Relaxed structures: GeSiO4

Films of GeSiO4 with (001) faces were cut to different thicknesses. Each has the bulk's composition, and bare surfaces. Indices refer to the conventional cell of the ordered crystal (P2/c). The in-plane lattice was held at the bulk's, and all atoms relaxed.

GeSiO4 (P2/c), relaxed in PBE (GPAW):
{"group": "P2/c", "cell": {"a": 4.258, "b": 5.256, "c": 4.688, "beta": 91.3}, "sites": [["Ge", "2f", 0.5, 0.3379, 0.25], ["O", "4g", 0.2221, 0.1076, 0.4302], ["O", "4g", 0.259, 0.3778, 0.9102], ["Si", "2e", 0, 0.1487, 0.75]]}

The (001) surface of GeSiO4 (P2/c), 4.7 Å film, relaxed in PBE (GPAW):
12
Lattice="4.26 0 0 0 5.2523 0 0 0 17.0237" pbc="T T F"
O 3.098 0.022 6.497
O 3.1 2.603 6.496
Si 3.569 1.312 7.371
Ge 2.651 3.938 7.544
O 0.91 1.309 7.729
O 0.941 3.935 8.041
O 3.087 1.317 8.982
O 3.118 3.943 9.295
Ge 1.377 1.314 9.48
Si 0.459 3.94 9.652
O 0.928 2.649 10.528
O 0.93 5.23 10.527

The (001) surface of GeSiO4 (P2/c), 7.0 Å film, relaxed in PBE (GPAW):
18
Lattice="4.26 0 0 0 5.2523 0 0 0 19.3596" pbc="T T F"
O 3.504 1.848 6.403
O 2.838 4.644 6.371
Ge 2.556 3.136 7.243
Si 3.699 0.489 7.323
O 1.232 2.171 7.957
O 0.63 4.83 8.048
O 3.079 0.696 8.921
O 3.11 3.398 8.983
Ge 1.985 2.024 9.68
Si 4.115 4.665 9.68
O 0.891 0.696 10.439
O 0.86 3.398 10.377
O 3.34 4.83 11.311
O 2.738 2.171 11.403
Si 0.271 0.489 12.037
Ge 1.414 3.136 12.116
O 0.466 1.848 12.957
O 1.132 4.644 12.989

The (001) surface of GeSiO4 (P2/c), 9.3 Å film, relaxed in PBE (GPAW):
24
Lattice="4.26 0 0 0 5.2523 0 0 0 21.6956" pbc="T T F"
O 2.844 4.362 6.347
O 3.513 1.57 6.379
Si 3.622 0.227 7.317
Ge 2.663 2.874 7.264
O 1.239 2.054 7.937
O 0.618 4.696 8.051
O 2.945 0.404 8.891
O 3.248 3.092 9
Ge 1.899 1.807 9.658
Si 4.164 4.473 9.662
O 1.057 3.362 10.394
O 0.679 0.643 10.454
O 3.233 4.61 11.241
O 2.855 1.891 11.302
Si 4.008 0.78 12.034
Ge 2.013 3.445 12.037
O 0.664 2.16 12.696
O 0.967 4.849 12.805
O 3.294 0.557 13.645
O 2.674 3.198 13.759
Ge 1.249 2.379 14.431
Si 0.29 5.025 14.378
O 1.069 0.891 15.348
O 0.399 3.682 15.317
